Relaxed structures: WMo3N4

One point defect at a time was put into WMo3N4: N vacancy (next to 3 Mo and 3 W); W vacancy. The perfect cell has 32 atoms. Its lattice was held, and the atoms relaxed.

A neutral N vacancy (next to 3 Mo and 3 W) in WMo3N4 (P-3m1), 32-atom cell, relaxed in PBEsol (VASP):
{"group": "P3m1", "cell": {"a": 5.665, "c": 11.366}, "sites": [["Mo", "1b", "1/3", "2/3", 0.2506], ["Mo", "1b", "1/3", "2/3", 0.5004], ["Mo", "1b", "1/3", "2/3", 0.749], ["Mo", "3d", 0.3319, 0.166, 0.5006], ["Mo", "3d", 0.3331, 0.1666, 0.2512], ["Mo", "3d", 0.3336, 0.1668, 0.7504], ["N", "1a", 0, 0, 0.6341], ["N", "1c", "2/3", "1/3", 0.1267], ["N", "1c", "2/3", "1/3", 0.3732], ["N", "3d", 0.0027, 0.5014, 0.6278], ["N", "3d", 0.1661, 0.3322, 0.1278], ["N", "3d", 0.1666, 0.3331, 0.371], ["N", "3d", 0.5008, 0.0017, 0.871], ["W", "1b", "1/3", "2/3", 0.9986], ["W", "3d", 0.331, 0.1655, 0.9991]]}
